Hexagonal Dy8MnGa3 from first principles

The starting structure is that of Sm8CoGa3 (P63mc), with Sm replaced by Dy, and Co replaced by Mn.

VASP relaxed the atoms and the lattice in PBE, with PBE PAW potentials (Mn_pv, Ga_d, Dy_3), a 520 eV cutoff, Gaussian smearing of 0.1 eV and 3×3×4 k-points along the computed cell's own vectors. The spins are collinear and spin–orbit coupling is left out, so no moment has an orbital part. An atom's moment is the part within a sphere round it, so the atoms' moments needn't add up to the cell's. In a test, such moments on V to Ni lay typically 0.2 to 0.4 μB from measured ordered moments. In a test, a search of spin orders like the one below ended with antiparallel spins for three in four known antiferromagnets, and with parallel ones for seven in eight ferromagnets.

Computing times, on virtual CPUs of a shared Intel Xeon server
Method | k-points | Work | Runs | Total CPU time
PBE (VASP) | 3×3×4 | 1 cell of 24 atoms, relaxed | 4 | 5.7 h
A total includes any relaxation, mostly from another method's geometry, and further runs for band edges, spin states, other properties or references, whose cells and meshes can differ.

The 4f electrons of Dy are frozen in the core, as in Dy³⁺, so no computed moment includes theirs. By Hund's rules the free ion has 10 μB, from spin and orbit together, and a crystal's field can lower that. The PBE formation energy is against the pure elements, each relaxed by the same method, and has no fitted corrections. In a test on known compounds, such values lay typically 0.05 eV per atom from measured enthalpies, and over 0.18 in one case of ten. It doesn't show whether the crystal is stable against other compounds.

Net spin moment of the 24-atom cell, without the 4f electrons of Dy: PBE gives 2.24 μB
Formation energy: PBE gives −0.312 eV/atom
Volume: PBE gives 25.20 Å³ per atom

In PBE the state given has parallel spins, and no gap or one of under 0.1 eV. Its spins started with sizes of 4 μB on Mn. The crystal was first relaxed from a start with parallel spins, and one other pattern of signs was then tried at that geometry. The first state is the one given. The other had antiparallel spins that cancel, and lay 23 meV per atom of Mn above it. An order that wasn't tried may lie lower. The relaxation kept the symmetry of the atoms and their starting spins. Any distortions of under 0.02 Å were then averaged out.

The crystal is hexagonal, P63mc (No. 186), with a = 10.074 Å, c = 6.881 Å. These and the sites are of the conventional cell, and the computed one has 24 atoms.

Element | Site | Position | Spin moment in PBE, without the 4f electrons of Dy (μB)
Mn | 2b | 1/3, 2/3, 0.0466 | 1.88
Ga | 6c | 0.3290, 0.1645, 0.0399 | 0.01
Dy | 6c | 0.3410, 0.1705, 0.4910 | −0.09
Dy | 2b | 2/3, 1/3, 0.1671 | −0.04
Dy | 6c | 0.0701, 0.5351, 0.2955 | −0.11
Dy | 2a | 0, 0, 0.2704 | 0.00